TaMo2WAs6 (Cm)

The starting structure is that of Mo2As3 (C2/m), with 1/4 of the Mo replaced by W and 1/4 of the Mo replaced by Ta in one ordered arrangement.

Method
Structure relaxed by PBEsol in the program GPAW. Relaxed separately: the machine-learned potential PET-MAD-S 1.6.

Computing times, on virtual CPUs of a shared server
Method | k-points | One run
PBEsol (GPAW) | 10×10×10 | 12 min on 8 CPUs
PET-MAD-S 1.6 | n/a | under 1 s on 1 CPU
One run is the wall time to compute the 10-atom cell from scratch, at fixed geometry with those k-points, plus any analysis of its bands, orbitals and charges, which differs between methods.

The density of states is a broadened average over interpolated bands, and can be 20% or more from the value at the Fermi level itself.

Structure
The crystal is monoclinic (Cm). Its primitive cell in JSON:
{"lattice_angstrom": [[-3.2685, 0.0, 0.0], [1.6342, -3.7106, 5.5027], [1.6342, 5.8902, 5.5025]], "species": ["As", "As", "As", "As", "As", "As", "Mo", "Mo", "Ta", "W"], "fractional": [[0.879, 0.8045, 0.9534], [0.1239, 0.1964, 0.0515], [0.5836, 0.856, 0.3112], [0.4141, 0.1416, 0.6865], [0.8945, 0.4201, 0.369], [0.1031, 0.5802, 0.6259], [0.7499, 0.8744, 0.6254], [0.3512, 0.5678, 0.1346], [0.6532, 0.4368, 0.8696], [0.2476, 0.1222, 0.373]]}

Stability
At 0 K, PET-MAD-S 1.6 finds no imaginary vibration in a supercell of 80 atoms.

Properties
Method | Formation energy (eV/atom) | Volume per atom (Å³) | Bulk modulus (GPa) | Density of states at E_F (states/eV per atom)
PBEsol | −0.296 | 17.27 | n/a | 0.45
PET-MAD-S 1.6 | −0.289 | 18.13 | 98 | n/a

It has no band gap in PBEsol.